Relaxed structures: Hf4GaS8

In Hf4GaS8, every S atom was replaced by O or Se. Each began in the structure of Hf4GaS8, and the atoms and the lattice relaxed within its symmetry.

Hf4GaS8 (F-43m), relaxed in r2SCAN (our DFT code):
{"group": "F-43m", "cell": {"a": 10.398}, "sites": [["Ga", "4a", 0, 0, 0], ["Hf", "16e", 0.1196, 0.1196, 0.3804], ["S", "16e", 0.1229, 0.1229, 0.6229], ["S", "16e", 0.1307, 0.1307, 0.1307]]}

Hf4GaS8 (F-43m), relaxed in PBEsol (our DFT code):
{"group": "F-43m", "cell": {"a": 10.252}, "sites": [["Ga", "4a", 0, 0, 0], ["Hf", "16e", 0.1178, 0.1178, 0.3822], ["S", "16e", 0.1261, 0.1261, 0.6261], ["S", "16e", 0.1301, 0.1301, 0.1301]]}

Hf4GaS8 (F-43m), relaxed in MS1 (VASP):
{"group": "F-43m", "cell": {"a": 10.431}, "sites": [["Ga", "4a", 0, 0, 0], ["Hf", "16e", 0.1195, 0.1195, 0.3805], ["S", "16e", 0.122, 0.122, 0.622], ["S", "16e", 0.1317, 0.1317, 0.1317]]}

Hf4GaS8 (F-43m), relaxed in HSE06 (our DFT code):
{"group": "F-43m", "cell": {"a": 10.422}, "sites": [["Ga", "4a", 0, 0, 0], ["Hf", "16e", 0.1201, 0.1201, 0.3799], ["S", "16e", 0.1223, 0.1223, 0.6223], ["S", "16e", 0.1312, 0.1312, 0.1312]]}

Hf4GaS8 (F-43m), relaxed in HSE12 (our DFT code):
{"group": "F-43m", "cell": {"a": 10.411}, "sites": [["Ga", "4a", 0, 0, 0], ["Hf", "16e", 0.1203, 0.1203, 0.3797], ["S", "16e", 0.1223, 0.1223, 0.6223], ["S", "16e", 0.131, 0.131, 0.131]]}

Hf4GaO8 (F-43m), relaxed in PBEsol (our DFT code):
{"group": "F-43m", "cell": {"a": 9.167}, "sites": [["Ga", "4a", 0, 0, 0], ["Hf", "16e", 0.1232, 0.1232, 0.3768], ["O", "16e", 0.1049, 0.1049, 0.6049], ["O", "16e", 0.1462, 0.1462, 0.1462]]}

Hf4GaO8 (F-43m), relaxed in MS1 (VASP):
{"group": "F-43m", "cell": {"a": 9.178}, "sites": [["Ga", "4a", 0, 0, 0], ["Hf", "16e", 0.1233, 0.1233, 0.3767], ["O", "16e", 0.1043, 0.1043, 0.6043], ["O", "16e", 0.1469, 0.1469, 0.1469]]}

Hf4GaO8 (F-43m), relaxed in HSE06 (our DFT code):
{"group": "F-43m", "cell": {"a": 9.224}, "sites": [["Ga", "4a", 0, 0, 0], ["Hf", "16e", 0.1233, 0.1233, 0.3767], ["O", "16e", 0.1039, 0.1039, 0.6039], ["O", "16e", 0.1472, 0.1472, 0.1472]]}

Hf4GaO8 (F-43m), relaxed in HSE12 (our DFT code):
{"group": "F-43m", "cell": {"a": 9.215}, "sites": [["Ga", "4a", 0, 0, 0], ["Hf", "16e", 0.1234, 0.1234, 0.3766], ["O", "16e", 0.1037, 0.1037, 0.6037], ["O", "16e", 0.1473, 0.1473, 0.1473]]}

Hf4GaSe8 (F-43m), relaxed in PBEsol (our DFT code):
{"group": "F-43m", "cell": {"a": 10.659}, "sites": [["Ga", "4a", 0, 0, 0], ["Hf", "16e", 0.1111, 0.1111, 0.3889], ["Se", "16e", 0.1322, 0.1322, 0.1322], ["Se", "16e", 0.1328, 0.1328, 0.6328]]}

Hf4GaSe8 (F-43m), relaxed in MS1 (VASP):
{"group": "F-43m", "cell": {"a": 10.785}, "sites": [["Ga", "4a", 0, 0, 0], ["Hf", "16e", 0.1104, 0.1104, 0.3896], ["Se", "16e", 0.1309, 0.1309, 0.6309], ["Se", "16e", 0.1325, 0.1325, 0.1325]]}

Hf4GaSe8 (F-43m), relaxed in HSE06 (our DFT code):
{"group": "F-43m", "cell": {"a": 10.761}, "sites": [["Ga", "4a", 0, 0, 0], ["Hf", "16e", 0.1102, 0.1102, 0.3898], ["Se", "16e", 0.1319, 0.1319, 0.1319], ["Se", "16e", 0.1321, 0.1321, 0.6321]]}

Hf4GaSe8 (F-43m), relaxed in HSE12 (our DFT code):
{"group": "F-43m", "cell": {"a": 10.743}, "sites": [["Ga", "4a", 0, 0, 0], ["Hf", "16e", 0.1097, 0.1097, 0.3903], ["Se", "16e", 0.1318, 0.1318, 0.1318], ["Se", "16e", 0.1325, 0.1325, 0.6325]]}

Hf4GaSe8 (F-43m), held on the lattice of Hf4GaS8, relaxed in r2SCAN (our DFT code):
{"group": "F-43m", "cell": {"a": 10.399}, "sites": [["Ga", "4a", 0, 0, 0], ["Hf", "16e", 0.1104, 0.1104, 0.3896], ["Se", "16e", 0.1309, 0.1309, 0.1309], ["Se", "16e", 0.1366, 0.1366, 0.6366]]}

Hf4GaSe8 (F-43m), held on the lattice of Hf4GaS8, relaxed in PBEsol (our DFT code):
{"group": "F-43m", "cell": {"a": 10.252}, "sites": [["Ga", "4a", 0, 0, 0], ["Hf", "16e", 0.1104, 0.1104, 0.3896], ["Se", "16e", 0.1312, 0.1312, 0.1312], ["Se", "16e", 0.1388, 0.1388, 0.6388]]}

Hf4GaSe8 (F-43m), held on the lattice of Hf4GaS8, relaxed in MS1 (VASP):
{"group": "F-43m", "cell": {"a": 10.433}, "sites": [["Ga", "4a", 0, 0, 0], ["Hf", "16e", 0.1098, 0.1098, 0.3902], ["Se", "16e", 0.1315, 0.1315, 0.1315], ["Se", "16e", 0.1361, 0.1361, 0.6361]]}

Hf4GaSe8 (F-43m), held on the lattice of Hf4GaS8, relaxed in HSE06 (our DFT code):
{"group": "F-43m", "cell": {"a": 10.425}, "sites": [["Ga", "4a", 0, 0, 0], ["Hf", "16e", 0.1099, 0.1099, 0.3901], ["Se", "16e", 0.1312, 0.1312, 0.1312], ["Se", "16e", 0.1368, 0.1368, 0.6368]]}

Hf4GaSe8 (F-43m), held on the lattice of Hf4GaS8, relaxed in HSE12 (our DFT code):
{"group": "F-43m", "cell": {"a": 10.413}, "sites": [["Ga", "4a", 0, 0, 0], ["Hf", "16e", 0.1097, 0.1097, 0.3903], ["Se", "16e", 0.1311, 0.1311, 0.1311], ["Se", "16e", 0.1369, 0.1369, 0.6369]]}
